Relaxed structures: YRu3AlSi

In YRu3AlSi, one Y atom in 6 was replaced by Sc, Ti or Lu. All runs used one cell of 36 atoms, in which the atoms and the lattice relaxed.

YRu3AlSi (P-6m2), relaxed in PBEsol:
{"group": "P-6m2", "cell": {"a": 5.475, "c": 3.73}, "sites": [["Al", "1c", "1/3", "2/3", 0], ["Ru", "3k", 0.5025, 0.005, 0.5], ["Si", "1e", "2/3", "1/3", 0], ["Y", "1a", 0, 0, 0]]}

Sc substituting for Y in YRu3AlSi (P-6m2), 1 in 6, relaxed in PBEsol:
{"group": "R32", "cell": {"a": 9.458, "c": 22.371}, "sites": [["Al", "9d", 0, 0.6699, 0], ["Al", "9e", 0, 0.6684, 0.5], ["Ru", "18f", 0.0018, 0.4981, 0.0826], ["Ru", "18f", 0.0036, 0.4996, 0.7499], ["Ru", "18f", 0.0062, 0.5007, 0.583], ["Sc", "3a", 0, 0, 0], ["Si", "9d", 0, 0.3301, 0], ["Si", "9e", 0, 0.3318, 0.5], ["Y", "3b", 0, 0, 0.5], ["Y", "6c", 0, 0, 0.1665], ["Y", "6c", 0, 0, 0.3327]]}

Ti substituting for Y in YRu3AlSi (P-6m2), 1 in 6, relaxed in PBEsol:
{"group": "R32", "cell": {"a": 9.44, "c": 22.35}, "sites": [["Al", "9d", 0, 0.6697, 0], ["Al", "9e", 0, 0.6682, 0.5], ["Ru", "18f", 0.0033, 0.4984, 0.0827], ["Ru", "18f", 0.0065, 0.5016, 0.7496], ["Ru", "18f", 0.0152, 0.5054, 0.5833], ["Si", "9d", 0, 0.3294, 0], ["Si", "9e", 0, 0.3321, 0.5], ["Ti", "3a", 0, 0, 0], ["Y", "3b", 0, 0, 0.5], ["Y", "6c", 0, 0, 0.168], ["Y", "6c", 0, 0, 0.3333]]}

Lu substituting for Y in YRu3AlSi (P-6m2), 1 in 6, relaxed in PBEsol:
{"group": "R32", "cell": {"a": 9.473, "c": 22.365}, "sites": [["Al", "9d", 0, 0.6669, 0], ["Al", "9e", 0, 0.667, 0.5], ["Lu", "3a", 0, 0, 0], ["Ru", "18f", 0.0015, 0.498, 0.0832], ["Ru", "18f", 0.0023, 0.4989, 0.7499], ["Ru", "18f", 0.0042, 0.4996, 0.5834], ["Si", "9d", 0, 0.3328, 0], ["Si", "9e", 0, 0.3331, 0.5], ["Y", "3b", 0, 0, 0.5], ["Y", "6c", 0, 0, 0.1669], ["Y", "6c", 0, 0, 0.333]]}
